AlB4P5 (Cm)

The starting structure is that of BP (F-43m), with 1/5 of the B replaced by Al in one ordered arrangement.

VASP relaxed the cell in PBE, with PBE PAW potentials (B, Al, P), a 520 eV cutoff, Gaussian smearing of 0.1 eV.

Computing times, on virtual CPUs of a shared server
Method | k-points | One run
PBE (VASP) | 10×10×10 | 4.9 min on 2 CPUs
One run is the wall time to compute the 10-atom cell from scratch, at fixed geometry with those k-points, plus any analysis of its bands, orbitals and charges, which differs between methods.

The formation energy's elemental references include orthorhombic P.

Method | Band gap (eV) | Formation energy (eV/atom) | Volume per atom (Å³)
PBE | 0.57 | −0.316 | 13.31

In PBE the gap is indirect; the valence edge is mainly P p. The tight-binding model GFN1-xTB disagrees on the band gap, giving 1.31 eV.

At 0 K, the machine-learned potential PET-OMAD-S finds no imaginary vibration in a supercell of 80 atoms.

The crystal is monoclinic (Cm). Its primitive cell in extended XYZ format, in Å:
10
Lattice="0 -3.3202 0 5.5459 -1.6601 0.0243 1.5438 1.6601 7.2361" pbc="T T T"
B 5.55 -1.66 0.164
B 4.62 -1.66 5.844
B 4.984 -3.32 2.863
B 2.546 -1.66 1.306
Al 2.025 0 4.337
P 5.3 -1.66 3.955
P 3.094 -3.32 2.278
P 0.52 -1.66 1.149
P 5.153 0 6.852
P 2.656 -1.66 5.752

Al has 4 P at 2.27 to 2.32 Å; B has 4 P at 1.97 to 2.03 Å.